Relaxed structures: Li2HfMoO6

In Li2HfMoO6, one Mo atom in 4 was replaced by V, Nb or W. All runs used one cell of 40 atoms, in which the atoms and the lattice relaxed.

Li2HfMoO6 (R3), relaxed in PBE (VASP):
{"group": "R3", "cell": {"a": 5.204, "c": 13.93}, "sites": [["Hf", "3a", 0, 0, 0.9989], ["Li", "3a", 0, 0, 0.2899], ["Li", "3a", 0, 0, 0.7718], ["Mo", "3a", 0, 0, 0.4959], ["O", "9b", 0.0071, 0.624, 0.2288], ["O", "9b", 0.0513, 0.3598, 0.0669]]}

V substituting for Mo in Li2HfMoO6 (R3), 1 in 4, spin-polarized, relaxed in PBE (VASP):
{"group": "R3", "cell": {"a": 10.377, "c": 13.922}, "sites": [["Hf", "3a", 0, 0, 0.9993], ["Hf", "9b", 0.1663, 0.3345, 0.3307], ["Li", "3a", 0, 0, 0.295], ["Li", "3a", 0, 0, 0.774], ["Li", "9b", 0.0018, 0.5014, 0.2866], ["Li", "9b", 0.169, 0.3398, 0.1063], ["Mo", "9b", 0.1664, 0.8328, 0.8287], ["O", "9b", 0.0116, 0.3602, 0.399], ["O", "9b", 0.0122, 0.8204, 0.7343], ["O", "9b", 0.0174, 0.8642, 0.4009], ["O", "9b", 0.0243, 0.1699, 0.8951], ["O", "9b", 0.0244, 0.6705, 0.8962], ["O", "9b", 0.1445, 0.4751, 0.8947], ["O", "9b", 0.1606, 0.0207, 0.561], ["O", "9b", 0.177, 0.6899, 0.7342], ["V", "3a", 0, 0, 0.5028]]}

Nb substituting for Mo in Li2HfMoO6 (R3), 1 in 4, spin-polarized, relaxed in PBE (VASP):
{"group": "R3", "cell": {"a": 10.421, "c": 14.008}, "sites": [["Hf", "3a", 0, 0, 0.9995], ["Hf", "9b", 0.1668, 0.338, 0.3301], ["Li", "3a", 0, 0, 0.2868], ["Li", "3a", 0, 0, 0.7752], ["Li", "9b", 0.0017, 0.4994, 0.2878], ["Li", "9b", 0.1663, 0.3345, 0.106], ["Mo", "9b", 0.1661, 0.8323, 0.8301], ["Nb", "3a", 0, 0, 0.4958], ["O", "9b", 0.0119, 0.8194, 0.7351], ["O", "9b", 0.0127, 0.3604, 0.4014], ["O", "9b", 0.0132, 0.8581, 0.3973], ["O", "9b", 0.0239, 0.67, 0.8955], ["O", "9b", 0.0259, 0.1704, 0.8959], ["O", "9b", 0.1479, 0.4758, 0.8958], ["O", "9b", 0.1704, 0.0209, 0.563], ["O", "9b", 0.1793, 0.154, 0.0677]]}

W substituting for Mo in Li2HfMoO6 (R3), 1 in 4, relaxed in PBE (VASP):
{"group": "R3", "cell": {"a": 10.409, "c": 13.931}, "sites": [["Hf", "3a", 0, 0, 0.9992], ["Hf", "9b", 0.1671, 0.3361, 0.3314], ["Li", "3a", 0, 0, 0.2844], ["Li", "3a", 0, 0, 0.7725], ["Li", "9b", 0.0007, 0.4999, 0.7725], ["Li", "9b", 0.001, 0.4999, 0.2893], ["Mo", "9b", 0, 0.5002, 0.4962], ["O", "9b", 0.0123, 0.3592, 0.4005], ["O", "9b", 0.0131, 0.8207, 0.7343], ["O", "9b", 0.0132, 0.8592, 0.4005], ["O", "9b", 0.0248, 0.1703, 0.8958], ["O", "9b", 0.0249, 0.6705, 0.896], ["O", "9b", 0.146, 0.4757, 0.8957], ["O", "9b", 0.1645, 0.0221, 0.5624], ["O", "9b", 0.1792, 0.6921, 0.7341], ["W", "3a", 0, 0, 0.4924]]}
